Orthorhombic Al2Ga3N3O3 from first principles

This crystal was derived from Al5N3O3 (Pmm2) by replacing 60% of the Al by Ga in an ordered pattern.

Method
r2SCAN: meta-GGA DFT (our DFT code), gave the structure
HSE06: hybrid DFT (our DFT code), relaxed for itself
PBEsol: plane-wave DFT (our DFT code), relaxed for itself

Computing times, on virtual CPUs of a shared AMD EPYC server
Method | k-points | One run
r2SCAN (our DFT code) | 8×3×6 | 60 s on 1 CPU
PBEsol (our DFT code) | 8×3×6 | 31 s on 1 CPU
r2SCAN+D3(BJ) (our DFT code) | 8×3×6 | 32 s on 1 CPU
MS0 (VASP) | 8×3×6 | not given
r2SCAN50 (our DFT code) | 5×2×4 | 1.7 min on 1 CPU
HSE06 (our DFT code) | 5×2×4 | 53 s on 1 CPU
One run is the wall time to compute the 11-atom cell from scratch, at fixed geometry with those k-points, plus any analysis of its bands, orbitals and charges, which differs between methods. Semilocal runs correct the energies, forces and stresses of r2SCAN50 (our DFT code) and HSE06 (our DFT code) for a coarse k-mesh, and a single run's time leaves them out.

The HSE06 k-mesh is coarse, which can put its gap about 0.05 eV off.

Properties
Property | r2SCAN | HSE06 | PBEsol
Band gap (eV) | 2.81 | 3.91 | 2.12
Formation energy (eV/atom) | −1.621 | −1.510 | −1.481
Volume per atom (Å³) | 11.89 | 11.94 | 11.93
Mean static permittivity | 8.6 | n/a | 9.3
Bulk modulus (GPa) | n/a | 127 | 118
Harmonic-mean electron mass (m_e) | 0.289 | 0.296 | 0.273

In r2SCAN the gap is direct; the valence edge is mainly O p; the conduction edge is mainly Ga s and N s. r2SCAN50 typically makes a semiconductor's gap 2.2 eV too wide. The hybrid r2SCAN50 in our DFT code disagrees on the band gap, giving 7.33 eV.

Stability
At 0 K, r2SCAN finds no imaginary vibration at the zone centre. Its r2SCAN energy of mixing from Al5N3O3 and Ga5N3O3 in the Pmm2 structure is +25 meV/atom.

Structure
The crystal is orthorhombic (Pmm2). Its primitive cell in extended XYZ format, in Å:
11
Lattice="3.1227 0 0 0 9.4858 0 0 0 4.4159" pbc="T T T"
N 1.561 0 1.179
N 0 1.6 3.278
N 0 7.886 3.278
O 0 4.743 3.625
O 1.561 2.906 1.077
O 1.561 6.58 1.077
Ga 0 0 0.02
Ga 0 3.173 0.023
Ga 0 6.313 0.023
Al 1.561 1.563 2.235
Al 1.561 7.923 2.235

Al has 3 N at 1.88 to 1.89 and 1 O at 1.77 Å.